Relaxed structures: GeSi15

In GeSi15, one Si atom in 45 (site 3 of 15) was replaced by Al, P or In. All runs used one cell of 48 atoms, in which the atoms and the lattice relaxed.

Al substituting for Si (site 3 of 15) in GeSi15 (Cm), 1 in 45, relaxed in r2SCAN:
48
Lattice="8.848 -5.7829 0.0175 -8.848 -5.7829 -0.0175 -0.8978 -5.7829 -9.9535" pbc="T T T"
Si 3.408 -13.486 -9.251
Si -5.443 -11.566 -9.272
Si 3.408 -9.646 -9.251
Si -0.876 -13.51 -8.76
Si -0.876 -9.622 -8.76
Si -0.858 -5.783 -8.78
Si 1.382 -13.496 -8.102
Si -7.458 -11.566 -8.111
Si 1.382 -9.635 -8.102
Si -1.707 -11.566 -7.638
Si 7.13 -9.639 -7.625
Si -1.718 -7.709 -7.642
Si -4.073 -11.566 -7.289
Si 4.768 -9.642 -7.266
Si -4.08 -7.707 -7.284
Si 1.662 -11.566 -6.802
Si -7.185 -9.637 -6.81
Si 1.663 -7.712 -6.793
Si -4.919 -9.638 -6.165
Si 3.918 -11.566 -6.135
Si 3.929 -7.711 -6.148
Si -0.378 -7.699 -5.653
Si -0.378 -3.866 -5.653
Si -0.352 -11.566 -5.627
Si -0.584 -5.783 -4.37
Si -0.538 -13.507 -4.331
Si -0.538 -9.625 -4.331
Si -4.78 -9.644 -3.825
Si 4.068 -7.705 -3.807
Si -4.832 -5.783 -3.801
Si -2.542 -9.628 -3.157
Si -2.571 -5.783 -3.166
Si 6.306 -7.72 -3.139
Si 3.162 -9.621 -2.689
Si -5.686 -7.728 -2.707
Si 3.228 -5.783 -2.702
Si 0.809 -9.624 -2.319
Si -8.039 -7.724 -2.337
Al 0.83 -5.783 -2.338
Si -2.276 -7.707 -1.84
Si 6.604 -5.783 -1.838
Si -2.276 -3.859 -1.84
Si -0.006 -11.566 -1.191
Si -0.059 -7.742 -1.133
Si -0.059 -3.824 -1.133
Ge -4.335 -7.716 -0.66
Ge -4.335 -3.849 -0.66
Ge 4.556 -5.783 -0.649

Al substituting for Si (site 3 of 15) in GeSi15 (Cm), 1 in 45, relaxed in PBEsol:
48
Lattice="8.8264 -5.7712 0.0152 -8.8264 -5.7712 -0.0152 -0.8931 -5.7712 -9.9335" pbc="T T T"
Si 3.4 -13.458 -9.229
Si -5.428 -11.542 -9.249
Si 3.4 -9.627 -9.229
Si -0.859 -5.771 -8.763
Si -0.88 -13.483 -8.741
Si -0.88 -9.602 -8.741
Si 1.374 -13.469 -8.085
Si -7.442 -11.542 -8.091
Si 1.374 -9.616 -8.085
Si -1.7 -11.542 -7.621
Si 7.113 -9.621 -7.611
Si -1.713 -7.692 -7.626
Si -4.061 -11.542 -7.274
Si 4.757 -9.624 -7.253
Si -4.069 -7.69 -7.268
Si 1.662 -11.542 -6.788
Si -7.162 -9.617 -6.793
Si 1.664 -7.696 -6.778
Si -4.9 -9.618 -6.154
Si 3.914 -11.542 -6.123
Si 3.926 -7.695 -6.138
Si -0.35 -11.542 -5.616
Si -0.376 -7.683 -5.644
Si -0.376 -3.859 -5.644
Si -0.581 -5.771 -4.36
Si -0.534 -13.481 -4.322
Si -0.534 -9.604 -4.322
Si -4.771 -9.624 -3.817
Si 4.056 -7.69 -3.802
Si -4.828 -5.771 -3.79
Si -2.536 -9.608 -3.151
Si -2.569 -5.771 -3.162
Si 6.29 -7.706 -3.136
Si 3.154 -9.599 -2.685
Si -5.672 -7.715 -2.7
Si 3.223 -5.771 -2.698
Si 0.807 -9.603 -2.316
Si -8.019 -7.711 -2.332
Al 0.83 -5.771 -2.335
Si -2.266 -7.689 -1.835
Si 6.595 -5.771 -1.837
Si -2.266 -3.853 -1.835
Si 0.004 -11.542 -1.192
Si -0.051 -7.725 -1.131
Si -0.051 -3.818 -1.131
Ge -4.325 -7.701 -0.659
Ge 4.547 -5.771 -0.65
Ge -4.325 -3.841 -0.659

P substituting for Si (site 3 of 15) in GeSi15 (Cm), 1 in 45, relaxed in r2SCAN:
48
Lattice="8.7778 -5.8338 -0.0098 -8.7778 -5.8338 0.0098 -0.86 -5.8338 -9.8532" pbc="T T T"
Si 3.412 -13.619 -9.168
Si -5.366 -11.668 -9.155
Si 3.412 -9.716 -9.168
Si -0.809 -13.599 -8.7
Si -0.809 -9.736 -8.7
Si -0.825 -5.834 -8.691
Si 1.421 -13.612 -8.011
Si -7.366 -11.668 -8.008
Si 1.421 -9.724 -8.011
Si -1.653 -11.668 -7.58
Si 7.133 -9.724 -7.587
Si -1.645 -7.777 -7.578
Si -4 -11.668 -7.184
Si 4.782 -9.721 -7.199
Si -3.996 -7.781 -7.189
Si 1.694 -11.668 -6.735
Si -7.085 -9.726 -6.731
Si 1.692 -7.776 -6.741
Si 3.949 -11.668 -6.1
Si -4.838 -9.723 -6.084
Si 3.94 -7.779 -6.094
Si -0.308 -11.668 -5.576
Si -0.29 -7.789 -5.555
Si -0.29 -3.879 -5.555
Si -0.572 -13.601 -4.297
Si -0.572 -9.734 -4.297
Si -0.569 -5.834 -4.29
Si 3.962 -7.79 -3.755
Si -4.778 -5.834 -3.756
Si -4.816 -9.711 -3.745
Si -2.555 -9.73 -3.103
Si 6.222 -7.771 -3.113
Si -2.538 -5.834 -3.081
Si 3.141 -9.738 -2.669
Si -5.637 -7.764 -2.659
Si 3.117 -5.834 -2.666
Si 0.794 -9.739 -2.314
Si -7.984 -7.762 -2.304
P 0.776 -5.834 -2.303
Si 6.494 -5.834 -1.853
Si -2.264 -7.786 -1.849
Si -2.264 -3.881 -1.849
Si -0.049 -11.668 -1.18
Si -0.026 -7.797 -1.211
Si -0.026 -3.87 -1.211
Ge -4.276 -7.773 -0.623
Ge 4.478 -5.834 -0.623
Ge -4.276 -3.895 -0.623

P substituting for Si (site 3 of 15) in GeSi15 (Cm), 1 in 45, relaxed in PBEsol:
48
Lattice="8.7521 -5.8288 -0.0144 -8.7521 -5.8288 0.0144 -0.8524 -5.8288 -9.8245" pbc="T T T"
Si 3.408 -13.609 -9.138
Si -5.344 -11.658 -9.12
Si 3.408 -9.707 -9.138
Si -0.809 -13.586 -8.674
Si -0.809 -9.729 -8.674
Si -0.826 -5.829 -8.663
Si 1.416 -13.6 -7.987
Si -7.346 -11.658 -7.98
Si 1.416 -9.715 -7.987
Si -1.641 -11.658 -7.556
Si 7.121 -9.715 -7.568
Si -1.631 -7.772 -7.554
Si -3.981 -11.658 -7.158
Si 4.777 -9.712 -7.179
Si -3.975 -7.775 -7.165
Si 1.7 -11.658 -6.719
Si -7.054 -9.718 -6.71
Si 1.698 -7.769 -6.725
Si 3.95 -11.658 -6.088
Si -4.811 -9.714 -6.066
Si 3.941 -7.772 -6.08
Si -0.301 -11.658 -5.561
Si -0.283 -7.783 -5.538
Si -0.283 -3.875 -5.538
Si -0.572 -13.589 -4.286
Si -0.572 -9.726 -4.286
Si -0.566 -5.829 -4.278
Si -4.81 -9.702 -3.731
Si 3.942 -7.784 -3.745
Si -4.771 -5.829 -3.744
Si -2.553 -9.723 -3.095
Si 6.199 -7.764 -3.11
Si -2.534 -5.829 -3.073
Si 3.132 -9.731 -2.662
Si 3.105 -5.829 -2.659
Si -5.62 -7.756 -2.648
Si 0.789 -9.732 -2.31
Si -7.963 -7.755 -2.296
P 0.769 -5.829 -2.299
Si 6.478 -5.829 -1.852
Si -2.253 -7.78 -1.846
Si -2.253 -3.877 -1.846
Si -0.042 -11.658 -1.176
Si -0.017 -7.787 -1.211
Si -0.017 -3.871 -1.211
Ge -4.264 -7.765 -0.617
Ge 4.461 -5.829 -0.621
Ge -4.264 -3.892 -0.617

In substituting for Si (site 3 of 15) in GeSi15 (Cm), 1 in 45, relaxed in r2SCAN:
48
Lattice="8.8839 -5.7798 0.003 -8.8839 -5.7798 -0.003 -0.885 -5.7798 -9.9865" pbc="T T T"
Si 3.427 -13.476 -9.286
Si -5.465 -11.56 -9.298
Si 3.427 -9.643 -9.286
Si -0.866 -13.503 -8.764
Si -0.866 -9.616 -8.764
Si -0.843 -5.78 -8.809
Si 1.404 -13.487 -8.132
Si -7.473 -11.56 -8.13
Si 1.404 -9.632 -8.132
Si 7.161 -9.636 -7.664
Si -1.723 -7.703 -7.667
Si -1.709 -11.56 -7.647
Si -4.086 -11.56 -7.313
Si 4.79 -9.639 -7.299
Si -4.093 -7.7 -7.302
Si 1.674 -11.56 -6.823
Si -7.209 -9.634 -6.822
Si 1.675 -7.705 -6.819
Si 3.935 -11.56 -6.157
Si -4.934 -9.633 -6.186
Si 3.95 -7.707 -6.183
Si -0.371 -7.701 -5.69
Si -0.371 -3.858 -5.69
Si -0.332 -11.56 -5.639
Si -0.666 -5.78 -4.448
Si -0.533 -13.506 -4.346
Si -0.533 -9.613 -4.346
Si -4.758 -9.623 -3.847
Si 4.126 -7.716 -3.844
Si -4.861 -5.78 -3.798
Si -2.526 -9.62 -3.166
Si 6.358 -7.719 -3.163
Si -2.593 -5.78 -3.167
Si 3.184 -9.604 -2.702
Si -5.7 -7.735 -2.705
Si 3.372 -5.78 -2.733
In 0.887 -5.78 -2.385
Si 0.824 -9.61 -2.337
Si -8.06 -7.729 -2.34
Si 6.655 -5.78 -1.856
Si -2.307 -7.705 -1.835
Si -2.307 -3.854 -1.835
Si 0.007 -11.56 -1.196
Si -0.116 -7.798 -1.089
Si -0.116 -3.762 -1.089
Ge -4.356 -7.716 -0.652
Ge -4.356 -3.844 -0.652
Ge 4.628 -5.78 -0.646

In substituting for Si (site 3 of 15) in GeSi15 (Cm), 1 in 45, relaxed in PBEsol:
48
Lattice="8.8616 -5.7665 -0.0006 -8.8616 -5.7665 0.0006 -0.8787 -5.7665 -9.966" pbc="T T T"
Si 3.421 -13.444 -9.264
Si -5.45 -11.533 -9.274
Si 3.421 -9.622 -9.264
Si -0.844 -5.767 -8.794
Si -0.867 -13.471 -8.744
Si -0.867 -9.595 -8.744
Si 1.398 -13.456 -8.115
Si -7.457 -11.533 -8.11
Si 1.398 -9.61 -8.115
Si 7.144 -9.616 -7.652
Si -1.717 -7.683 -7.651
Si -1.702 -11.533 -7.628
Si -4.072 -11.533 -7.298
Si 4.781 -9.618 -7.285
Si -4.081 -7.681 -7.285
Si 1.675 -11.533 -6.808
Si -7.184 -9.612 -6.804
Si 1.678 -7.688 -6.804
Si -4.913 -9.611 -6.174
Si 3.948 -7.689 -6.175
Si 3.932 -11.533 -6.143
Si -0.368 -7.683 -5.682
Si -0.368 -3.85 -5.682
Si -0.33 -11.533 -5.628
Si -0.66 -5.767 -4.433
Si -0.527 -13.476 -4.337
Si -0.527 -9.59 -4.337
Si -4.748 -9.599 -3.839
Si 4.113 -7.7 -3.84
Si -4.856 -5.767 -3.786
Si -2.52 -9.597 -3.16
Si 6.342 -7.702 -3.16
Si -2.592 -5.767 -3.163
Si 3.176 -9.579 -2.698
Si -5.686 -7.72 -2.697
Si 3.368 -5.767 -2.728
In 0.89 -5.767 -2.381
Si 0.822 -9.585 -2.335
Si -8.04 -7.715 -2.335
Si 6.646 -5.767 -1.856
Si -2.298 -7.685 -1.829
Si -2.298 -3.848 -1.829
Si 0.019 -11.533 -1.197
Si -0.107 -7.774 -1.089
Si -0.107 -3.759 -1.089
Ge -4.347 -7.699 -0.649
Ge 4.62 -5.767 -0.645
Ge -4.347 -3.834 -0.649
